Relaxed structures: NiAgCu3

Films of NiAgCu3 with (11-20) faces were cut to different thicknesses. Each has the bulk's composition, and bare surfaces. The in-plane lattice was held at the bulk's, and all atoms relaxed.

NiAgCu3 (R3m), spin-polarized, relaxed in PBEsol:
{"group": "R3m", "cell": {"a": 2.606, "c": 31.371}, "sites": [["Ag", "3a", 0, 0, 0.601], ["Cu", "3a", 0, 0, 0.1953], ["Cu", "3a", 0, 0, 0.4006], ["Cu", "3a", 0, 0, 0.798], ["Ni", "3a", 0, 0, 0.0051]]}

The (11-20) surface of NiAgCu3 (R3m), 3.9 Å film, spin-polarized, relaxed in r2SCAN:
15
Lattice="10.6361 0.0025 0 -0.6459 4.4899 0 0 0 15.6056" pbc="T T F"
Ag 1.507 4.016 6.304
Cu 8.444 0.438 6.626
Cu 4.206 1.414 6.611
Cu 5.949 3.197 6.625
Ni 10.184 2.163 6.685
Cu 6.304 0.936 7.803
Ag 1.894 1.771 7.803
Cu 8.078 2.704 7.803
Cu 3.806 3.679 7.803
Ni 9.895 4.394 7.803
Ni 10.184 2.163 8.921
Cu 8.444 0.438 8.98
Cu 4.206 1.414 8.995
Cu 5.949 3.197 8.98
Ag 1.507 4.016 9.302

The (11-20) surface of NiAgCu3 (R3m), 3.9 Å film, spin-polarized, relaxed in PBEsol:
15
Lattice="10.5646 0 0 -0.6426 4.4671 0 0 0 15.6056" pbc="T T F"
Ag 1.5 3.99 6.328
Cu 8.393 0.439 6.626
Cu 4.166 1.395 6.611
Cu 5.905 3.178 6.625
Ni 10.12 2.16 6.695
Cu 6.262 0.93 7.803
Ag 1.872 1.754 7.803
Cu 8.026 2.698 7.803
Cu 3.771 3.648 7.803
Ni 9.842 4.384 7.803
Ni 10.12 2.16 8.911
Cu 8.393 0.439 8.98
Cu 4.166 1.395 8.994
Cu 5.905 3.178 8.981
Ag 1.5 3.99 9.278

The (11-20) surface of NiAgCu3 (R3m), 5.2 Å film, spin-polarized, relaxed in r2SCAN:
20
Lattice="10.6361 0.0025 0 -0.6459 4.4899 0 0 0 16.9085" pbc="T T F"
Ag 1.52 3.992 6.249
Cu 8.428 0.451 6.713
Cu 4.21 1.42 6.667
Cu 5.961 3.2 6.696
Ni 10.177 2.168 6.781
Ag 1.887 1.743 7.688
Cu 3.817 3.674 7.735
Cu 6.286 0.945 7.763
Cu 8.082 2.713 7.76
Ni 9.896 4.404 7.8
Cu 8.405 0.468 9.148
Ni 10.219 2.159 9.108
Cu 5.964 3.19 9.145
Cu 4.14 1.429 9.174
Ag 1.564 3.988 9.22
Ni 9.854 4.413 10.127
Cu 6.283 0.955 10.213
Cu 8.105 2.696 10.195
Cu 3.887 3.665 10.242
Ag 1.843 1.747 10.66

The (11-20) surface of NiAgCu3 (R3m), 5.2 Å film, spin-polarized, relaxed in PBEsol:
20
Lattice="10.5646 0 0 -0.6426 4.4671 0 0 0 16.9085" pbc="T T F"
Ag 1.5 3.976 6.274
Cu 8.378 0.449 6.698
Cu 4.167 1.406 6.668
Cu 5.923 3.174 6.697
Ni 10.116 2.161 6.791
Ag 1.868 1.738 7.706
Cu 3.783 3.648 7.738
Cu 6.244 0.933 7.765
Cu 8.037 2.699 7.778
Ni 9.837 4.386 7.77
Cu 8.358 0.466 9.131
Ni 10.158 2.152 9.139
Cu 5.923 3.166 9.143
Cu 4.105 1.414 9.171
Ag 1.546 3.972 9.202
Ni 9.794 4.394 10.117
Cu 6.245 0.94 10.212
Cu 8.056 2.683 10.21
Cu 3.846 3.64 10.24
Ag 1.822 1.742 10.635

The (11-20) surface of NiAgCu3 (R3m), 6.5 Å film, spin-polarized, relaxed in r2SCAN:
25
Lattice="10.6361 0.0025 0 -0.6459 4.4899 0 0 0 18.2113" pbc="T T F"
Ag 1.464 4.005 6.182
Cu 4.248 1.389 6.649
Cu 8.429 0.445 6.7
Cu 5.968 3.188 6.694
Ni 10.152 2.182 6.787
Ag 1.904 1.763 7.615
Cu 6.308 0.931 7.826
Cu 8.068 2.715 7.832
Cu 3.827 3.656 7.772
Ni 9.885 4.423 7.817
Cu 8.451 0.46 9.106
Cu 4.175 1.4 9.106
Ni 10.208 2.199 9.106
Cu 5.939 3.193 9.106
Ag 1.542 4.005 9.106
Cu 6.308 0.931 10.386
Cu 8.068 2.715 10.379
Cu 3.827 3.656 10.44
Ni 9.885 4.423 10.394
Ag 1.904 1.763 10.596
Ni 10.152 2.182 11.424
Cu 8.429 0.445 11.511
Cu 5.968 3.188 11.518
Cu 4.248 1.389 11.563
Ag 1.464 4.005 12.029

The (11-20) surface of NiAgCu3 (R3m), 6.5 Å film, spin-polarized, relaxed in PBEsol:
25
Lattice="10.5646 0 0 -0.6426 4.4671 0 0 0 18.2113" pbc="T T F"
Ag 1.441 3.99 6.223
Cu 8.386 0.441 6.703
Cu 4.202 1.373 6.659
Cu 5.93 3.166 6.702
Ni 10.088 2.173 6.793
Ag 1.874 1.759 7.639
Cu 6.266 0.923 7.831
Cu 8.031 2.699 7.84
Cu 3.791 3.63 7.78
Ni 9.828 4.405 7.832
Cu 8.397 0.457 9.106
Cu 4.137 1.39 9.106
Ni 10.151 2.179 9.106
Cu 5.902 3.174 9.106
Ag 1.532 3.99 9.106
Cu 6.266 0.923 10.38
Cu 8.031 2.699 10.371
Cu 3.791 3.63 10.432
Ni 9.828 4.405 10.379
Ag 1.874 1.759 10.572
Ni 10.088 2.173 11.418
Cu 8.386 0.441 11.509
Cu 5.93 3.166 11.509
Cu 4.202 1.373 11.552
Ag 1.441 3.99 11.988

The (11-20) surface of NiAgCu3 (R3m), 7.8 Å film, spin-polarized, relaxed in r2SCAN:
30
Lattice="10.6361 0.0025 0 -0.6459 4.4899 0 0 0 19.5141" pbc="T T F"
Ag 1.429 4.007 6.139
Cu 8.428 0.44 6.733
Cu 4.257 1.372 6.662
Cu 5.982 3.176 6.721
Ni 10.137 2.188 6.815
Ag 1.897 1.768 7.553
Cu 6.307 0.927 7.843
Cu 3.845 3.642 7.767
Cu 8.076 2.711 7.863
Ni 9.869 4.428 7.861
Ag 1.551 4.01 9.035
Cu 4.174 1.406 9.131
Cu 8.437 0.469 9.154
Ni 10.21 2.198 9.152
Cu 5.959 3.199 9.15
Cu 6.282 0.954 10.364
Cu 8.114 2.714 10.36
Cu 3.851 3.651 10.383
Ni 9.887 4.443 10.362
Ag 1.874 1.765 10.479
Cu 8.399 0.466 11.651
Cu 4.167 1.397 11.748
Ni 10.192 2.183 11.653
Cu 5.985 3.172 11.671
Ag 1.575 4.013 11.961
Ni 9.814 4.433 12.699
Cu 6.305 0.931 12.793
Cu 8.105 2.685 12.781
Cu 3.934 3.617 12.852
Ag 1.752 1.762 13.375

The (11-20) surface of NiAgCu3 (R3m), 7.8 Å film, spin-polarized, relaxed in PBEsol:
30
Lattice="10.5646 0 0 -0.6426 4.4671 0 0 0 19.5141" pbc="T T F"
Ag 1.444 3.982 6.19
Cu 8.379 0.448 6.743
Cu 4.215 1.362 6.667
Cu 5.94 3.162 6.728
Ni 10.081 2.192 6.827
Ag 1.877 1.749 7.587
Cu 3.804 3.617 7.771
Cu 6.261 0.923 7.851
Cu 8.027 2.703 7.868
Ni 9.813 4.418 7.873
Ag 1.535 3.979 9.045
Cu 4.133 1.389 9.132
Ni 10.144 2.176 9.149
Cu 8.378 0.461 9.158
Cu 5.91 3.178 9.151
Cu 6.231 0.944 10.363
Cu 8.057 2.695 10.356
Cu 3.812 3.623 10.382
Ni 9.822 4.409 10.365
Ag 1.856 1.745 10.469
Cu 8.348 0.47 11.646
Ni 10.135 2.184 11.642
Cu 4.125 1.383 11.743
Cu 5.94 3.156 11.664
Ag 1.556 3.983 11.927
Ni 9.76 4.425 12.688
Cu 6.261 0.928 12.786
Cu 8.057 2.682 12.771
Cu 3.894 3.595 12.847
Ag 1.765 1.748 13.324
